Relaxed structures from a DFT study of As on O's site in Ga2O3 (C2/m)

They can include metastable forms and reference structures, such as a clean host or a free molecule. Learned potentials proposed many of the starting structures, and made any amorphous part.

A periodic cell (1 As, 32 Ga and 47 O atoms, net moment 1 μB), relaxed in DD-RSH-CAM:
80
Lattice="7.5168 1.5199 -5.6385 -6.1282 7.5993 -0.0024 4.7396 7.5993 5.6432" pbc="T T T"
O 3.421 6.077 -5.297
Ga 5.337 3.064 -4.565
Ga 5.316 6.049 -4.631
O 7.242 3.041 -4.258
O 1.113 7.587 -4.265
Ga 8.221 4.563 -3.965
Ga 2.093 6.064 -3.989
Ga 2.085 9.113 -3.964
O 5.021 1.5 -3.454
O 4.889 7.534 -3.501
O 5.016 4.558 -3.42
O 2.542 3.043 -2.211
O 2.519 6.076 -2.203
O 8.816 7.504 -2.244
O 2.493 9.105 -2.18
O 2.523 12.141 -2.184
Ga 5.422 4.464 -1.652
Ga 5.221 7.345 -1.721
Ga -0.722 9.071 -1.674
Ga 5.216 10.891 -1.726
Ga -0.694 6.053 -1.637
O 0.294 4.554 -1.357
O 6.392 5.965 -1.38
O 0.269 10.568 -1.354
O 6.388 12.274 -1.423
O 0.262 7.576 -1.331
As 6.469 9.118 -1.152
Ga 8.712 9.126 -1.235
Ga 2.219 1.535 -1.045
Ga 2.187 4.554 -1.046
Ga 8.309 6.061 -0.996
Ga 2.148 7.583 -1.025
Ga 2.149 10.631 -1.015
O 4.071 4.542 -0.374
O -2.04 6.09 -0.363
O -2.048 9.107 -0.376
O 10.332 9.134 -0.373
O 4.108 13.664 -0.352
O 3.978 7.516 -0.336
O 3.981 10.702 -0.337
O 2.024 3.064 0.351
O 1.995 6.061 0.371
O 8.251 7.459 0.445
O -4.097 7.603 0.366
O 2.016 9.106 0.384
O 8.256 10.769 0.423
O 1.999 12.159 0.39
Ga -2.217 10.675 1.005
Ga 3.893 6.092 1.054
Ga -2.239 7.599 1.06
Ga 3.894 9.127 1.059
Ga 3.922 12.153 1.053
Ga 3.948 15.143 1.085
O -0.301 4.552 1.39
O 5.812 6.095 1.375
O 5.859 9.118 1.372
O -0.315 10.648 1.367
O 5.851 12.148 1.355
O -0.321 7.601 1.457
Ga 6.867 10.657 1.649
Ga 0.678 6.059 1.669
Ga 6.857 7.576 1.652
Ga 0.671 9.144 1.662
Ga 0.66 12.174 1.677
O -2.634 9.187 2.13
O 3.603 4.587 2.189
O 3.614 7.623 2.225
O 3.64 10.636 2.205
O 3.651 13.64 2.236
O 1.294 9.222 3.383
O 1.14 12.172 3.439
O 1.125 15.209 3.439
Ga 4.172 7.644 3.961
Ga 4.043 10.654 3.98
Ga -2.108 12.259 3.967
O 5.069 9.171 4.279
O -1.065 13.713 4.276
Ga 0.787 10.66 4.616
Ga 0.832 13.681 4.599
O 2.73 10.673 5.281

A periodic cell (32 Ga and 48 O atoms), relaxed in DD-RSH-CAM:
80
Lattice="7.5168 1.5199 -5.6385 -6.1282 7.5993 -0.0024 4.7396 7.5993 5.6432" pbc="T T T"
O 3.454 6.071 -5.256
Ga 5.341 3.033 -4.592
Ga 5.34 6.072 -4.591
O 7.253 3.034 -4.263
O 1.127 7.596 -4.266
Ga 8.228 4.555 -3.969
Ga 2.102 6.076 -3.969
Ga 2.104 9.115 -3.968
O 5.03 1.515 -3.433
O 5.031 4.554 -3.43
O 5.031 7.595 -3.433
O 2.525 3.036 -2.188
O 2.526 6.077 -2.188
O 8.65 7.595 -2.188
O 2.529 9.118 -2.188
O 2.526 12.158 -2.191
Ga -0.673 6.074 -1.655
Ga 5.455 7.596 -1.651
Ga -0.673 9.114 -1.657
Ga 5.455 10.636 -1.65
Ga 5.456 4.553 -1.65
O 0.305 4.555 -1.355
O 6.429 6.075 -1.356
O 0.303 7.594 -1.357
O 6.428 9.116 -1.353
O 0.304 10.633 -1.356
O 6.43 12.156 -1.351
Ga 2.219 1.518 -1.03
Ga 2.216 4.557 -1.03
Ga 8.34 6.076 -1.028
Ga 2.213 7.598 -1.027
Ga 8.34 9.116 -1.025
Ga 2.216 10.638 -1.032
O 4.103 4.555 -0.361
O -2.028 6.073 -0.371
O 4.104 7.593 -0.363
O -2.026 9.114 -0.369
O 10.235 9.114 -0.362
O 4.103 10.637 -0.361
O 4.104 13.683 -0.359
O 2.067 3.037 0.387
O 2.064 6.078 0.385
O -4.06 7.595 0.384
O 8.189 7.595 0.382
O 2.064 9.111 0.384
O 8.19 10.636 0.385
O 2.064 12.155 0.38
Ga -2.177 7.597 1.045
Ga 3.955 15.194 1.046
Ga 3.954 6.078 1.052
Ga 3.952 9.113 1.053
Ga -2.177 10.639 1.052
Ga 3.954 12.155 1.05
O -0.264 4.554 1.37
O 5.865 6.075 1.372
O -0.265 7.595 1.368
O 5.864 9.118 1.376
O -0.264 10.636 1.37
O 5.865 12.156 1.378
Ga 0.708 6.075 1.669
Ga 6.838 7.596 1.673
Ga 0.709 9.115 1.668
Ga 6.843 10.636 1.674
Ga 0.712 12.155 1.669
O 3.646 4.559 2.211
O 3.646 7.595 2.215
O -2.482 9.116 2.206
O 3.645 10.634 2.21
O 3.642 13.673 2.208
O 1.133 9.114 3.449
O 1.131 12.155 3.451
O 1.136 15.196 3.451
Ga 4.071 7.597 3.991
Ga 4.069 10.635 3.991
Ga -2.058 12.159 3.99
O 5.045 9.117 4.292
O -1.083 13.678 4.29
Ga 0.825 10.635 4.611
Ga 0.83 13.675 4.608
O 2.715 10.63 5.277

A periodic cell (1 As, 32 Ga and 47 O atoms, charge +5), relaxed in r2SCAN:
80
Lattice="7.5168 1.5199 -5.6385 -6.1282 7.5993 -0.0024 4.7396 7.5993 5.6432" pbc="T T T"
O 3.461 5.976 -5.332
Ga 5.32 5.972 -4.696
Ga 5.341 2.897 -4.536
O 7.223 2.905 -4.299
O 1.165 7.501 -4.15
Ga 2.233 6.031 -3.929
Ga 2.159 9.039 -3.942
O 4.938 7.567 -3.587
O 4.94 4.464 -3.502
O 4.946 1.386 -3.428
O 4.835 10.946 -3.08
O 8.399 4.602 -2.298
O 8.518 7.498 -2.168
O 2.714 3.031 -2.147
O 2.886 6.16 -2.142
O 2.592 9.08 -2.14
Ga 4.04 12.497 -2.099
Ga 4.655 7.134 -1.885
Ga -0.627 6.018 -1.775
Ga 5.313 4.388 -1.708
Ga -0.734 9.006 -1.669
As 5.617 10.303 -1.584
O 0.415 4.551 -1.445
O 6.078 6.043 -1.445
O 0.231 10.539 -1.373
O 0.296 7.527 -1.304
O 6.517 11.828 -1.285
Ga 2.244 1.514 -1.024
Ga 2.254 4.529 -0.968
Ga 7.858 6.136 -0.988
Ga 8.589 8.996 -1.008
Ga 2.081 10.557 -1.007
Ga 2.126 7.618 -0.891
O 4.158 10.816 -0.608
O -1.986 6.007 -0.481
O 4.418 13.483 -0.539
O 4.103 4.531 -0.259
O 10.338 8.979 -0.301
O -1.988 9.071 -0.258
O 4.044 7.641 -0.241
O 2.027 12.173 0.225
O 8.167 7.528 0.325
O 8.245 10.472 0.348
O 2.087 3.024 0.429
O 2.042 6.045 0.434
O -4.008 7.638 0.397
O 2.061 9.151 0.413
Ga -2.134 7.458 0.866
Ga -2.101 10.607 0.978
Ga 4.115 12.16 0.965
Ga 4.032 15.121 1.046
Ga 3.948 6.075 1.106
Ga 3.939 9.037 1.181
O 5.875 9.14 1.244
O -0.338 4.544 1.261
O 5.856 6.065 1.407
O -0.259 10.597 1.404
Ga 0.541 2.975 1.457
O -0.362 7.606 1.501
O 5.968 12.119 1.461
Ga 0.749 12.133 1.586
Ga 0.622 6.044 1.671
Ga 6.842 7.612 1.672
Ga 0.719 9.085 1.707
Ga 6.947 10.592 1.721
O 3.606 10.667 2.106
O 3.577 13.598 2.106
O 3.583 7.542 2.299
O -2.404 12.075 2.395
O 1.268 15.233 3.42
O 1.228 8.964 3.459
O 0.795 12.068 3.455
Ga 4.121 10.653 3.889
Ga 4.14 7.608 4.044
Ga -1.278 12.133 3.957
O 5.113 9.151 4.214
O -0.93 13.802 4.45
Ga 0.935 13.73 4.573
Ga 0.949 10.462 4.652
O 2.785 10.593 5.199

A periodic cell (1 As, 32 Ga and 47 O atoms, charge +3), relaxed in r2SCAN:
80
Lattice="7.5168 1.5199 -5.6385 -6.1282 7.5993 -0.0024 4.7396 7.5993 5.6432" pbc="T T T"
O 3.448 6.039 -5.32
Ga 5.313 5.991 -4.613
Ga 5.316 2.989 -4.535
O 7.221 2.983 -4.255
O 1.077 7.525 -4.238
Ga 2.121 6.028 -4.01
Ga 2.064 9.045 -3.974
O 4.881 7.484 -3.512
O 4.955 1.463 -3.414
O 4.931 4.503 -3.427
O 2.667 12.144 -2.27
O 2.56 2.975 -2.216
O 2.557 6.021 -2.21
O 8.518 7.656 -2.154
O 2.552 9.032 -2.201
Ga 4.534 12.357 -1.782
Ga 5.425 4.538 -1.671
Ga -0.678 6.05 -1.669
Ga 5.219 7.56 -1.711
Ga -0.7 9.086 -1.654
As 5.754 9.871 -1.576
O 0.277 4.506 -1.392
O 0.305 10.619 -1.373
O 6.401 12.381 -1.42
O 6.347 6.09 -1.295
O 0.282 7.569 -1.312
Ga 2.175 4.499 -1.095
Ga 2.163 7.516 -1.055
Ga 2.2 10.519 -1.088
Ga 2.19 1.499 -1.037
Ga 8.244 6.145 -0.997
Ga 8.47 9.168 -1.006
O 4.301 10.664 -0.661
O -1.992 6.056 -0.352
O 4.011 13.571 -0.396
O 4.084 4.515 -0.347
O 3.991 7.473 -0.279
O -2.002 9.077 -0.291
O 10.245 9.055 -0.298
O 2.151 12.029 0.224
O 2.086 2.972 0.372
O 1.964 5.973 0.382
O -4.054 7.638 0.42
O 8.117 7.568 0.391
O 2.071 9.106 0.376
O 8.168 10.58 0.372
Ga -2.123 10.591 0.918
Ga 3.815 6.005 0.984
Ga -2.205 7.541 1.084
Ga 4.008 12.173 1.079
Ga 3.926 15.149 1.065
Ga 3.87 8.962 1.16
O 5.805 9.026 1.215
O -0.317 4.494 1.415
O -0.253 10.632 1.398
O 5.869 12.098 1.36
O -0.329 7.586 1.492
Ga 0.927 12.051 1.517
Ga 0.684 2.985 1.581
O 5.795 5.898 1.553
Ga 0.634 6.033 1.68
Ga 6.795 7.523 1.712
Ga 0.715 9.082 1.686
Ga 6.802 10.55 1.662
O 3.594 10.601 2.13
O 3.517 13.628 2.21
O 3.601 4.403 2.273
O 3.551 7.45 2.276
O -2.417 9.03 2.454
Ga -0.948 12.409 3.243
O 1.254 9.135 3.445
O 1.043 12.162 3.381
O 1.223 15.204 3.45
Ga 3.998 10.605 3.954
Ga 4.05 7.561 4.051
O 5.027 9.107 4.221
O -0.96 13.782 4.401
Ga 0.762 10.584 4.666
Ga 0.924 13.756 4.716
O 2.686 10.6 5.276
